Relaxed structures: AgCu2AuSn2

Films of AgCu2AuSn2 with (100) faces were cut to different thicknesses. Each has the bulk's composition, and bare surfaces. The in-plane lattice was held at the bulk's, and all atoms relaxed.

The (100) surface of AgCu2AuSn2 (I4mm), 4.1 Å film, relaxed in PBEsol (VASP):
12
Lattice="12.6159 0 0 0 4.1138 0 0 0 15.0569" pbc="T T F"
Sn 10.942 2.057 5.548
Sn 1.827 2.057 5.993
Cu 0.121 0 6.338
Ag 8.468 2.057 7.109
Cu 6.102 0 7.362
Au 10.387 0 7.396
Au 4.079 2.057 7.661
Cu 12.41 2.057 7.695
Ag 2.16 0 7.948
Cu 6.429 2.057 8.719
Sn 8.135 0 9.064
Sn 4.634 0 9.509

The (100) surface of AgCu2AuSn2 (I4mm), 6.2 Å film, relaxed in PBEsol (VASP):
18
Lattice="12.6159 0 0 0 4.1138 0 0 0 17.1138" pbc="T T F"
Cu 0.031 0 6.52
Sn 1.845 2.057 6.483
Ag 7.969 2.057 6.526
Sn 10.767 2.057 6.531
Au 4.623 2.057 6.653
Cu 6.279 0 6.892
Ag 1.606 0 8.557
Sn 4.238 0 8.557
Sn 8.339 0 8.557
Au 11.008 0 8.557
Cu 0.017 2.057 8.557
Cu 6.386 2.057 8.557
Cu 6.279 0 10.221
Au 4.623 2.057 10.461
Cu 0.031 0 10.594
Sn 1.845 2.057 10.631
Ag 7.969 2.057 10.588
Sn 10.767 2.057 10.583
